Crystal record: CaZrHf2O7 (C2)

This crystal was derived from CaZrTi2O7 (C2) by replacing Ti by Hf.

How was it computed?
Our DFT code relaxed the cell in r2SCAN, with our DFT code's soft PAW datasets, plane waves to 500 eV, Gaussian smearing of 0.02 eV. That geometry also served for the hybrid HSE06 (our DFT code). A copy was also relaxed with PBEsol (our DFT code).

Computing times, on virtual CPUs of a shared AMD EPYC server
Method | k-points | One run
r2SCAN (our DFT code) | 5×5×5 | 80 s on 1 CPU
PBEsol (our DFT code) | 5×5×5 | 58 s on 1 CPU
r2SCAN (our DFT code, second run) | 5×5×5 | 77 s on 2 CPUs
DSH (VASP) | 3×3×3 | not given
HSE06 (our DFT code) | 3×3×3 | 76 s on 1 CPU
HSE06+BSE (VASP) | 4×4×4 | not given
One run is the wall time to compute the 11-atom cell from scratch, at fixed geometry with those k-points, plus any analysis of its bands, orbitals and charges, which differs between methods. One run of DSH (VASP) leaves out the run for its permittivity. Semilocal runs correct the energies, forces and stresses of HSE06 (our DFT code) for a coarse k-mesh, and a single run's time leaves them out. The time of a method with +BSE in its name includes its semilocal bands and screening, but not the run whose gap it borrows.

The HSE06 k-mesh is coarse, which can put its gap about 0.05 eV off.

Where are the atoms?
The crystal is monoclinic (C2). Its primitive cell in extended XYZ format, in Å:
11
Lattice="3.423 -4.5943 -0.0066 3.423 4.5943 -0.0066 -0.8636 0 5.3828" pbc="T T T"
O 2.991 -2.311 2.685
O 3.596 2.697 1.43
O 2.386 2.697 3.94
O 4.569 -0.244 1.134
O 1.414 -0.244 4.236
O 4.393 1.116 4.348
O 1.59 1.116 1.021
Ca 3.423 4.54 -0.007
Hf 4.821 -1.91 2.164
Hf 1.162 -1.91 3.205
Zr 3.423 0.994 -0.007

What does the calculation predict?
Band gap (eV): r2SCAN gives 5.13, HSE06 gives 6.15, PBEsol gives 4.55
Formation energy (eV/atom): r2SCAN gives −3.585, PBEsol gives −3.361
Volume per atom (Å³): r2SCAN gives 15.39, PBEsol gives 15.23
Mean static permittivity: r2SCAN gives 11.2, PBEsol gives 11.8
Harmonic-mean electron mass (m_e): r2SCAN gives 0.518, HSE06 gives 0.503, PBEsol gives 0.508

In r2SCAN the gap is indirect; the valence edge is mainly O p; the conduction edge is mainly Hf s, Ca s and O s. The hybrid DSH in the program VASP disagrees on the band gap, giving 7.69 eV. Excitons were added by the Bethe-Salpeter equation (HSE06+BSE, in VASP), on PBEsol bands moved rigidly to the gap of HSE06. In tests, such excitons' binding energies lay up to 35% above those of published calculations. The ions are held still. In a polar crystal their screening weakens the real binding, at times severalfold if it is well under 1 eV. The equation's k-mesh and limited bands can put its refractive index 5% off, or 10% near the absorption edge. HSE06's gap is often 1 to 3 eV too narrow in a wide-gap crystal, and about 1 eV in a thin film, which puts the excitons too low by as much, and an index up to 15% too high. In HSE06+BSE, the lowest direct exciton's binding energy is 0.94 eV, the lowest bright exciton's energy is 5.40 eV and the mean refractive index at 589 nm is 2.02. The binding energy counts from the smallest direct gap, and that exciton is dark or weak.

What is known of its stability?
At 0 K, r2SCAN finds no imaginary vibration at the zone centre, though PBEsol finds almost no stiffness against one strain.